Orthorhombic SmMn4GeSi from first principles

The starting structure is that of NdRe4Si2 (Pnnm), with Nd replaced by Sm, Re replaced by Mn, and the Si on one of its sites replaced by Ge.

VASP relaxed the atoms and the lattice in PBE, with PBE PAW potentials (Si, Mn_pv, Ge_d, Sm_3), a 520 eV cutoff, Gaussian smearing of 0.1 eV and 4×2×7 k-points along the computed cell's own vectors. The spins are collinear and spin–orbit coupling is left out, so no moment has an orbital part. An atom's moment is the part within a sphere round it, so the atoms' moments needn't add up to the cell's. In a test, such moments on V to Ni lay typically 0.2 to 0.4 μB from measured ordered moments. In a test, a search of spin orders like the one below ended with antiparallel spins for three in four known antiferromagnets, and with parallel ones for seven in eight ferromagnets.

Computing times, on virtual CPUs of a shared server
Method | k-points | Work | Runs | Total CPU time
PBE (VASP) | 4×2×7 | 1 cell of 28 atoms, relaxed | 4 | 16 h
A total includes any relaxation, mostly from another method's geometry, and further runs for band edges, spin states, other properties or references, whose cells and meshes can differ.

The 4f electrons of Sm are frozen in the core, as in Sm³⁺, so no computed moment includes theirs. By Hund's rules the free ion has 0.71 μB, from spin and orbit together, and a crystal's field can lower that. The PBE formation energy is against the pure elements, each relaxed by the same method, and has no fitted corrections. In a test on known compounds, such values lay typically 0.05 eV per atom from measured enthalpies, and over 0.18 in one case of ten. It doesn't show whether the crystal is stable against other compounds.

The crystal is orthorhombic (Pnnm). Its 28-atom cell in JSON:
{"lattice_angstrom": [[6.8849, 0.0, 0.0], [0.0, 15.1442, 0.0], [0.0, 0.0, 3.9187]], "species": ["Si", "Si", "Si", "Si", "Mn", "Mn", "Mn", "Mn", "Mn", "Mn", "Mn", "Mn", "Mn", "Mn", "Mn", "Mn", "Mn", "Mn", "Mn", "Mn", "Ge", "Ge", "Ge", "Ge", "Sm", "Sm", "Sm", "Sm"], "fractional": [[0.8202, 0.4733, 0.0], [0.1798, 0.5267, 0.0], [0.3202, 0.0267, 0.5], [0.6798, 0.9733, 0.5], [0.1277, 0.0499, 0.0], [0.8723, 0.9501, 0.0], [0.6277, 0.4501, 0.5], [0.3723, 0.5499, 0.5], [0.7094, 0.3232, 0.0], [0.2906, 0.6768, 0.0], [0.2094, 0.1768, 0.5], [0.7906, 0.8232, 0.5], [0.4465, 0.4275, 0.0], [0.5535, 0.5725, 0.0], [0.9465, 0.0725, 0.5], [0.0535, 0.9275, 0.5], [0.0192, 0.195, 0.0], [0.9808, 0.805, 0.0], [0.5192, 0.305, 0.5], [0.4808, 0.695, 0.5], [0.3202, 0.275, 0.0], [0.6798, 0.725, 0.0], [0.8202, 0.225, 0.5], [0.1798, 0.775, 0.5], [0.5891, 0.118, 0.0], [0.4109, 0.882, 0.0], [0.0891, 0.382, 0.5], [0.9109, 0.618, 0.5]]}

Spin moments in μB, without the 4f electrons of Sm, in the same order of atoms:
PBE: −0.02 −0.02 −0.02 −0.02 −0.05 −0.05 −0.05 −0.05 1.62 1.62 1.62 1.62 −0.15 −0.15 −0.15 −0.15 −0.62 −0.62 −0.62 −0.62 0.01 0.01 0.01 0.01 0.00 0.00 0.00 0.00

Property | Method and value
Net spin moment of the 28-atom cell, without the 4f electrons of Sm | PBE gives 3.19 μB
Formation energy | PBE gives −0.352 eV/atom
Volume | PBE gives 14.59 Å³ per atom

In PBE the state given has antiparallel spins that don't cancel, and no gap or one of under 0.1 eV. Its spins started with sizes of 4 μB on Mn. The crystal was first relaxed from a start with parallel spins, and two other patterns of signs were then tried at that geometry. The first state is the one given. The nearest other had antiparallel spins that cancel, and lay 2 meV per atom of Mn above it. So small a difference leaves the true order open. The relaxation kept the symmetry of the atoms and their starting spins. Any distortions of under 0.02 Å were then averaged out.